Relaxed structures: CaCu2GeS4

Films of CaCu2GeS4 with (100) faces were cut to different thicknesses. Each has the bulk's composition, and bare surfaces. Indices refer to the conventional cell of the ordered crystal (I-42m). The in-plane lattice was held at the bulk's, and all atoms relaxed.

CaCu2GeS4 (I-42m), relaxed in r2SCAN+rVV10:
{"group": "I-42m", "cell": {"a": 5.911, "c": 9.179}, "sites": [["Ca", "2a", 0, 0, 0], ["Cu", "4d", 0, 0.5, 0.25], ["Ge", "2b", 0, 0, 0.5], ["S", "8i", 0.2131, 0.2131, 0.6438]]}

The (100) surface of CaCu2GeS4 (I-42m), 5.8 Å film, relaxed in HSE06:
16
Lattice="9.5428 0 0 0 5.9068 0 0 0 18.4085" pbc="T T F"
S 7.853 1.961 6.504
S 1.69 3.946 6.504
Ge 0 2.953 7.531
Ca 4.771 2.953 7.572
Cu 7.581 0.407 8.152
Cu 1.962 5.5 8.152
S 1.14 1.552 8.956
S 8.403 4.355 8.956
S 5.911 1.401 9.452
S 3.632 4.505 9.452
Cu 2.81 2.547 10.256
Cu 6.733 3.36 10.256
Ca 0 0 10.837
Ge 4.771 0 10.878
S 3.082 0.992 11.904
S 6.461 4.914 11.904

The (100) surface of CaCu2GeS4 (I-42m), 5.8 Å film, relaxed in PBEsol:
16
Lattice="9.4649 0 0 0 5.8122 0 0 0 18.4085" pbc="T T F"
S 7.742 1.888 6.518
S 1.723 3.924 6.518
Ge 0 2.906 7.507
Ca 4.732 2.906 7.574
Cu 7.483 0.461 8.227
Cu 1.982 5.351 8.227
S 1.159 1.478 8.928
S 8.306 4.334 8.928
S 5.891 1.428 9.481
S 3.574 4.384 9.481
Cu 2.75 2.445 10.181
Cu 6.715 3.367 10.181
Ca 0 0 10.834
Ge 4.732 0 10.901
S 3.009 1.018 11.89
S 6.456 4.794 11.89

The (100) surface of CaCu2GeS4 (I-42m), 5.8 Å film, relaxed in r2SCAN:
16
Lattice="9.432 0 0 0 5.8843 0 0 0 18.4085" pbc="T T F"
S 7.74 1.912 6.494
S 1.692 3.972 6.494
Ge 0 2.942 7.5
Ca 4.716 2.942 7.568
Cu 7.46 0.442 8.195
Cu 1.972 5.442 8.195
S 1.154 1.516 8.917
S 8.278 4.369 8.917
S 5.87 1.427 9.491
S 3.562 4.458 9.491
Cu 2.744 2.5 10.214
Cu 6.688 3.385 10.214
Ca 0 0 10.841
Ge 4.716 0 10.909
S 3.024 1.03 11.914
S 6.408 4.854 11.914

The (100) surface of CaCu2GeS4 (I-42m), 5.8 Å film, relaxed in r2SCAN+rVV10:
16
Lattice="9.1844 0 0 0 5.9101 0 0 0 18.4085" pbc="T T F"
S 7.478 1.936 6.477
S 1.706 3.974 6.477
Ge 0 2.955 7.478
Ca 4.592 2.955 7.557
Cu 7.255 0.458 8.179
Cu 1.929 5.453 8.179
S 1.129 1.509 8.88
S 8.055 4.401 8.88
S 5.722 1.446 9.529
S 3.463 4.464 9.529
Cu 2.663 2.497 10.229
Cu 6.522 3.413 10.229
Ca 0 0 10.851
Ge 4.592 0 10.93
S 2.886 1.019 11.932
S 6.299 4.891 11.932

The (100) surface of CaCu2GeS4 (I-42m), 8.7 Å film, relaxed in HSE06:
24
Lattice="9.5428 0 0 0 5.9068 0 0 0 21.3145" pbc="T T F"
S 7.994 1.844 6.415
S 1.549 4.063 6.415
Ge 0 2.953 7.525
Ca 4.771 2.953 7.752
Cu 7.713 0.24 7.929
Cu 1.83 5.667 7.929
S 1.305 1.687 8.923
S 8.238 4.22 8.923
S 6.072 1.271 9.39
S 3.471 4.636 9.39
Ca 0 0 10.657
Ge 4.771 0 10.657
Cu 2.391 2.953 10.657
Cu 7.152 2.953 10.657
S 3.471 1.271 11.925
S 6.072 4.636 11.925
S 8.238 1.687 12.391
S 1.305 4.22 12.391
Cu 1.83 0.24 13.385
Cu 7.713 5.667 13.385
Ca 4.771 2.953 13.563
Ge 0 2.953 13.79
S 1.549 1.844 14.9
S 7.994 4.063 14.9

The (100) surface of CaCu2GeS4 (I-42m), 8.7 Å film, relaxed in PBEsol:
24
Lattice="9.4649 0 0 0 5.8122 0 0 0 21.3145" pbc="T T F"
S 7.954 1.725 6.451
S 1.511 4.087 6.451
Ge 0 2.906 7.556
Ca 4.732 2.906 7.761
Cu 7.592 0.274 8.063
Cu 1.873 5.538 8.063
S 1.35 1.662 8.956
S 8.115 4.15 8.956
S 6.057 1.291 9.406
S 3.408 4.521 9.406
Ca 0 0 10.657
Ge 4.732 0 10.657
Cu 2.345 2.906 10.657
Cu 7.12 2.906 10.657
S 3.408 1.291 11.908
S 6.057 4.521 11.908
S 8.115 1.662 12.358
S 1.35 4.15 12.358
Cu 1.873 0.274 13.252
Cu 7.592 5.538 13.252
Ca 4.732 2.906 13.554
Ge 0 2.906 13.759
S 1.511 1.725 14.864
S 7.954 4.087 14.864

The (100) surface of CaCu2GeS4 (I-42m), 8.7 Å film, relaxed in r2SCAN:
24
Lattice="9.432 0 0 0 5.8843 0 0 0 21.3145" pbc="T T F"
S 7.925 1.767 6.422
S 1.507 4.118 6.422
Ge 0 2.942 7.526
Ca 4.716 2.942 7.724
Cu 7.574 0.264 8.015
Cu 1.858 5.62 8.015
S 1.332 1.684 8.926
S 8.1 4.201 8.926
S 6.019 1.292 9.401
S 3.413 4.592 9.401
Ca 0 0 10.657
Ge 4.716 0 10.657
Cu 2.346 2.942 10.657
Cu 7.086 2.942 10.657
S 3.413 1.292 11.913
S 6.019 4.592 11.913
S 8.1 1.684 12.388
S 1.332 4.201 12.388
Cu 1.858 0.264 13.3
Cu 7.574 5.62 13.3
Ca 4.716 2.942 13.591
Ge 0 2.942 13.789
S 1.507 1.767 14.892
S 7.925 4.118 14.892

The (100) surface of CaCu2GeS4 (I-42m), 8.7 Å film, relaxed in r2SCAN+rVV10:
24
Lattice="9.1844 0 0 0 5.9101 0 0 0 21.3145" pbc="T T F"
S 7.652 1.799 6.4
S 1.532 4.111 6.4
Ge 0 2.955 7.498
Ca 4.592 2.955 7.685
Cu 7.381 0.269 7.99
Cu 1.803 5.641 7.99
S 1.302 1.684 8.898
S 7.883 4.226 8.898
S 5.875 1.306 9.408
S 3.309 4.604 9.408
Ca 0 0 10.657
Ge 4.592 0 10.657
Cu 2.273 2.955 10.657
Cu 6.912 2.955 10.657
S 3.309 1.306 11.907
S 5.875 4.604 11.907
S 7.883 1.684 12.417
S 1.302 4.226 12.417
Cu 1.803 0.269 13.325
Cu 7.381 5.641 13.325
Ca 4.592 2.955 13.63
Ge 0 2.955 13.817
S 1.532 1.799 14.914
S 7.652 4.111 14.914

The (100) surface of CaCu2GeS4 (I-42m), 11.6 Å film, relaxed in HSE06:
32
Lattice="9.5428 0 0 0 5.9068 0 0 0 24.2206" pbc="T T F"
S 7.914 1.918 6.445
S 1.629 3.989 6.445
Ge 0 2.953 7.527
Ca 4.771 2.953 7.624
Cu 7.665 0.312 7.992
Cu 1.878 5.595 7.992
S 1.216 1.609 8.927
S 8.326 4.298 8.927
S 5.992 1.331 9.374
S 3.551 4.576 9.374
Cu 2.394 2.873 10.514
Cu 7.149 3.034 10.514
Ge 4.771 0 10.676
Ca 0 0 10.802
S 3.344 1.169 11.894
S 6.198 4.738 11.894
S 8.116 1.785 12.326
S 1.427 4.122 12.326
Ca 4.771 2.953 13.419
Ge 0 2.953 13.545
Cu 7.165 0.081 13.706
Cu 2.377 5.826 13.706
S 1.22 1.623 14.847
S 8.322 4.284 14.847
S 5.988 1.345 15.294
S 3.555 4.562 15.294
Cu 2.894 2.641 16.229
Cu 6.649 3.266 16.229
Ca 0 0 16.597
Ge 4.771 0 16.693
S 3.143 1.035 17.776
S 6.4 4.871 17.776

The (100) surface of CaCu2GeS4 (I-42m), 11.6 Å film, relaxed in PBEsol:
32
Lattice="9.4649 0 0 0 5.8122 0 0 0 24.2206" pbc="T T F"
S 7.835 1.827 6.524
S 1.63 3.985 6.524
Ge 0 2.906 7.591
Ca 4.732 2.906 7.624
Cu 7.544 0.354 8.158
Cu 1.921 5.458 8.158
S 1.244 1.562 8.993
S 8.221 4.25 8.993
S 5.948 1.366 9.413
S 3.516 4.446 9.413
Cu 2.371 2.817 10.54
Cu 7.094 2.995 10.54
Ge 4.732 0 10.713
Ca 0 0 10.859
S 3.25 1.144 11.911
S 6.215 4.668 11.911
S 7.983 1.762 12.31
S 1.482 4.05 12.31
Ca 4.732 2.906 13.361
Ge 0 2.906 13.507
Cu 7.103 0.089 13.68
Cu 2.362 5.723 13.68
S 1.216 1.54 14.807
S 8.249 4.272 14.807
S 5.976 1.344 15.228
S 3.488 4.468 15.228
Cu 2.812 2.552 16.063
Cu 6.653 3.26 16.063
Ca 0 0 16.596
Ge 4.732 0 16.63
S 3.102 1.079 17.697
S 6.363 4.733 17.697

The (100) surface of CaCu2GeS4 (I-42m), 11.6 Å film, relaxed in r2SCAN:
32
Lattice="9.432 0 0 0 5.8843 0 0 0 24.2206" pbc="T T F"
S 7.827 1.851 6.461
S 1.605 4.033 6.461
Ge 0 2.942 7.534
Ca 4.716 2.942 7.59
Cu 7.526 0.339 8.08
Cu 1.906 5.546 8.08
S 1.241 1.595 8.934
S 8.191 4.289 8.934
S 5.924 1.361 9.394
S 3.508 4.524 9.394
Cu 2.361 2.855 10.522
Cu 7.071 3.029 10.522
Ge 4.716 0 10.691
Ca 0 0 10.813
S 3.269 1.158 11.904
S 6.163 4.727 11.904
S 7.985 1.785 12.317
S 1.447 4.1 12.317
Ca 4.716 2.942 13.407
Ge 0 2.942 13.53
Cu 7.077 0.087 13.698
Cu 2.355 5.797 13.698
S 1.208 1.582 14.827
S 8.224 4.303 14.827
S 5.957 1.347 15.287
S 3.475 4.537 15.287
Cu 2.81 2.603 16.14
Cu 6.622 3.281 16.14
Ca 0 0 16.63
Ge 4.716 0 16.687
S 3.111 1.091 17.76
S 6.321 4.794 17.76

The (100) surface of CaCu2GeS4 (I-42m), 11.6 Å film, relaxed in r2SCAN+rVV10:
32
Lattice="9.1844 0 0 0 5.9101 0 0 0 24.2206" pbc="T T F"
S 7.56 1.884 6.444
S 1.625 4.026 6.444
Ge 0 2.955 7.514
Ca 4.592 2.955 7.53
Cu 7.326 0.352 8.071
Cu 1.859 5.558 8.071
S 1.199 1.586 8.912
S 7.986 4.324 8.912
S 5.76 1.387 9.391
S 3.425 4.523 9.391
Cu 2.296 2.852 10.503
Cu 6.889 3.059 10.503
Ge 4.592 0 10.681
Ca 0 0 10.843
S 3.146 1.142 11.899
S 6.039 4.768 11.899
S 7.738 1.813 12.322
S 1.447 4.097 12.322
Ca 4.592 2.955 13.377
Ge 0 2.955 13.539
Cu 6.888 0.103 13.718
Cu 2.296 5.807 13.718
S 1.168 1.568 14.83
S 8.017 4.342 14.83
S 5.791 1.369 15.309
S 3.394 4.541 15.309
Cu 2.734 2.603 16.15
Cu 6.451 3.307 16.15
Ca 0 0 16.69
Ge 4.592 0 16.707
S 2.968 1.071 17.777
S 6.217 4.839 17.777

The (100) surface of CaCu2GeS4 (I-42m), 14.5 Å film, relaxed in HSE06:
40
Lattice="9.5428 0 0 0 5.9068 0 0 0 27.1267" pbc="T T F"
S 7.942 1.888 6.388
S 1.601 4.019 6.388
Ge 0 2.953 7.476
Ca 4.771 2.953 7.658
Cu 7.678 0.286 7.923
Cu 1.865 5.621 7.923
S 1.254 1.64 8.875
S 8.288 4.266 8.875
S 6.029 1.297 9.355
S 3.513 4.609 9.355
Cu 2.381 2.902 10.521
Cu 7.161 3.005 10.521
Ca 0 0 10.685
Ge 4.771 0 10.653
S 3.411 1.246 11.874
S 6.132 4.66 11.874
S 8.189 1.731 12.299
S 1.353 4.176 12.299
Cu 2.356 0 13.563
Cu 7.186 0 13.563
Ge 0 2.953 13.563
Ca 4.771 2.953 13.563
S 1.353 1.731 14.828
S 8.189 4.176 14.828
S 6.132 1.246 15.253
S 3.411 4.66 15.253
Ca 0 0 16.442
Ge 4.771 0 16.474
Cu 7.161 2.902 16.605
Cu 2.381 3.005 16.605
S 3.513 1.297 17.772
S 6.029 4.609 17.772
S 8.288 1.64 18.252
S 1.254 4.266 18.252
Cu 1.865 0.286 19.203
Cu 7.678 5.621 19.203
Ca 4.771 2.953 19.469
Ge 0 2.953 19.65
S 1.601 1.888 20.738
S 7.942 4.019 20.738

The (100) surface of CaCu2GeS4 (I-42m), 14.5 Å film, relaxed in PBEsol:
40
Lattice="9.4649 0 0 0 5.8122 0 0 0 27.1267" pbc="T T F"
S 7.881 1.778 6.478
S 1.583 4.034 6.478
Ge 0 2.906 7.554
Ca 4.732 2.906 7.7
Cu 7.548 0.324 8.105
Cu 1.917 5.489 8.105
S 1.304 1.61 8.95
S 8.161 4.202 8.95
S 5.995 1.326 9.426
S 3.47 4.486 9.426
Cu 2.346 2.856 10.582
Cu 7.119 2.957 10.582
Ca 0 0 10.719
Ge 4.732 0 10.719
S 3.328 1.24 11.919
S 6.137 4.573 11.919
S 8.085 1.69 12.299
S 1.38 4.122 12.299
Cu 2.326 0 13.563
Cu 7.139 0 13.563
Ge 0 2.906 13.563
Ca 4.732 2.906 13.563
S 1.38 1.69 14.828
S 8.085 4.122 14.828
S 6.137 1.24 15.207
S 3.328 4.573 15.207
Ca 0 0 16.408
Ge 4.732 0 16.408
Cu 7.119 2.856 16.544
Cu 2.346 2.957 16.544
S 3.47 1.326 17.701
S 5.995 4.486 17.701
S 8.161 1.61 18.177
S 1.304 4.202 18.177
Cu 1.917 0.324 19.021
Cu 7.548 5.489 19.021
Ca 4.732 2.906 19.427
Ge 0 2.906 19.573
S 1.583 1.778 20.649
S 7.881 4.034 20.649

The (100) surface of CaCu2GeS4 (I-42m), 14.5 Å film, relaxed in r2SCAN:
40
Lattice="9.432 0 0 0 5.8843 0 0 0 27.1267" pbc="T T F"
S 7.864 1.812 6.406
S 1.568 4.072 6.406
Ge 0 2.942 7.485
Ca 4.716 2.942 7.637
Cu 7.533 0.311 8.017
Cu 1.899 5.573 8.017
S 1.289 1.636 8.882
S 8.143 4.249 8.882
S 5.966 1.325 9.385
S 3.466 4.559 9.385
Cu 2.342 2.89 10.543
Cu 7.09 2.995 10.543
Ca 0 0 10.68
Ge 4.716 0 10.676
S 3.335 1.242 11.889
S 6.096 4.642 11.889
S 8.075 1.718 12.295
S 1.357 4.166 12.295
Cu 2.322 0 13.563
Cu 7.11 0 13.563
Ge 0 2.942 13.563
Ca 4.716 2.942 13.563
S 1.357 1.718 14.832
S 8.075 4.166 14.832
S 6.096 1.242 15.238
S 3.335 4.642 15.238
Ca 0 0 16.446
Ge 4.716 0 16.45
Cu 7.09 2.89 16.584
Cu 2.342 2.995 16.584
S 3.466 1.325 17.741
S 5.966 4.559 17.741
S 8.143 1.636 18.245
S 1.289 4.249 18.245
Cu 1.899 0.311 19.109
Cu 7.533 5.573 19.109
Ca 4.716 2.942 19.49
Ge 0 2.942 19.641
S 1.568 1.812 20.72
S 7.864 4.072 20.72

The (100) surface of CaCu2GeS4 (I-42m), 14.5 Å film, relaxed in r2SCAN+rVV10:
40
Lattice="9.1844 0 0 0 5.9101 0 0 0 27.1267" pbc="T T F"
S 7.592 1.846 6.378
S 1.593 4.064 6.378
Ge 0 2.955 7.451
Ca 4.592 2.955 7.575
Cu 7.331 0.322 7.99
Cu 1.853 5.588 7.99
S 1.255 1.629 8.844
S 7.929 4.281 8.844
S 5.809 1.346 9.377
S 3.375 4.564 9.377
Cu 2.273 2.889 10.519
Cu 6.911 3.021 10.519
Ca 0 0 10.681
Ge 4.592 0 10.664
S 3.225 1.243 11.879
S 5.96 4.667 11.879
S 7.844 1.734 12.288
S 1.341 4.176 12.288
Cu 2.254 0 13.563
Cu 6.93 0 13.563
Ge 0 2.955 13.563
Ca 4.592 2.955 13.563
S 1.341 1.734 14.838
S 7.844 4.176 14.838
S 5.96 1.243 15.248
S 3.225 4.667 15.248
Ca 0 0 16.446
Ge 4.592 0 16.463
Cu 6.911 2.889 16.608
Cu 2.273 3.021 16.608
S 3.375 1.346 17.749
S 5.809 4.564 17.749
S 7.929 1.629 18.283
S 1.255 4.281 18.283
Cu 1.853 0.322 19.137
Cu 7.331 5.588 19.137
Ca 4.592 2.955 19.552
Ge 0 2.955 19.676
S 1.593 1.846 20.749
S 7.592 4.064 20.749
